Crystal record: CdCoS2 (R3m)

This crystal was modelled from CdCoTe2 (R3m; itself made from CdMnTe2 by substitution) by replacing Te by S.

How was it computed?
We optimised the atoms and lattice with plane-wave PBEsol in GPAW, keeping the symmetry. We then ran r2SCAN (VASP) on the result. For comparison we relaxed it with the machine-learned potential PET-OMat-S and optB88-vdW (VASP).

Computing times, on virtual CPUs of a shared server
Method | k-points | One run
PBEsol (GPAW) | 12×12×12 | 3.1 min on 8 CPUs
optB88-vdW (VASP) | 12×12×12 | not given
r2SCAN (VASP) | 12×12×12 | not given
PET-OMat-S | n/a | under 1 s on 1 CPU
One run is the wall time to compute the 4-atom cell from scratch, at fixed geometry with those k-points, plus any analysis of its bands, orbitals and charges, which differs between methods.

The density of states is a broadened average over interpolated bands, and can be 20% or more from the value at the Fermi level itself. The formation energy's elemental references include the S8 molecule. The Fermi velocity is from interpolated bands, which at times puts it 10 to 20% too low. The spins were started parallel, and another order may lie lower.

Where are the atoms?
The crystal is trigonal (R3m). Its primitive cell in POSCAR format:
CdCoS2
1.0
-3.7505 0 0
1.8752 -3.248 0
1.8752 1.0827 6.3961
Co Cd S
1 1 2
Direct
0.0065 0.5032 0.5097
0.9876 0.9938 0.9814
0.728 0.864 0.592
0.7779 0.389 0.1669

What does the calculation predict?
Property | PBEsol | PET-OMat-S | r2SCAN | optB88-vdW
Formation energy (eV/atom) | −0.307 | −0.323 | n/a | −0.422
Spin moment per atom (μB) | 0.46 | n/a | 0.73 | 0.54
Volume per atom (Å³) | 19.48 | 21.79 | n/a | 20.88
Bulk modulus (GPa) | n/a | 67 | n/a | n/a
Density of states at E_F (states/eV per atom) | 0.57 | n/a | 0.24 | 0.58
Mean Fermi velocity (10⁵ m/s) | 3.1 | n/a | 2.1 | 2.5

It has no band gap in PBEsol, and the states at the Fermi level are mainly Co d. Local-orbital LDA in the program SIESTA disagrees on the spin moment per atom, giving 0.23 μB.

What is known of its stability?
At 0 K, PET-OMat-S finds no imaginary vibration in a supercell of 32 atoms.